Crystal record: KS3I (R3m)

The starting structure is that of KIO3 (R3m), with O replaced by S.

VASP relaxed the cell in PBEsol, with PBE PAW potentials (S, K_sv, I), a 520 eV cutoff, Gaussian smearing of 0.1 eV. A copy was also relaxed with the machine-learned potential MACE-MPA-0.

Computing times, on virtual CPUs of a shared server
Method | k-points | One run
PBEsol (VASP) | 8×8×8 | 1.8 min on 1 CPU
r2SCAN (VASP) | 8×8×8 | 4.3 min on 1 CPU
MACE-MPA-0 | n/a | under 1 s on 1 CPU
One run is the wall time to compute the 5-atom cell from scratch, at fixed geometry with those k-points, plus any analysis of its bands, orbitals and charges, which differs between methods.

A machine-learned potential finds that this structure, once disturbed, distorts and gains at least 282 meV per atom. The formation energy's elemental references include the I2 molecule and the S8 molecule.

data_KS3I
_symmetry_space_group_name_H-M 'R3m'
_symmetry_Int_Tables_number 160
_cell_length_a 6.964
_cell_length_b 6.964
_cell_length_c 10.337
_cell_angle_alpha 90
_cell_angle_beta 90
_cell_angle_gamma 120
loop_
_atom_site_label
_atom_site_fract_x
_atom_site_fract_y
_atom_site_fract_z
S1 0.5136 0.0272 0.0693
K1 0 0 0.0083
I1 0 0 0.4889

Method | Formation energy (eV/atom) | Volume per atom (Å³)
PBEsol | −0.054 | 28.94
MACE-MPA-0 | 0.003 | 37.14

It has no band gap in PBEsol.

At 0 K, MACE-MPA-0 finds almost no stiffness against one strain.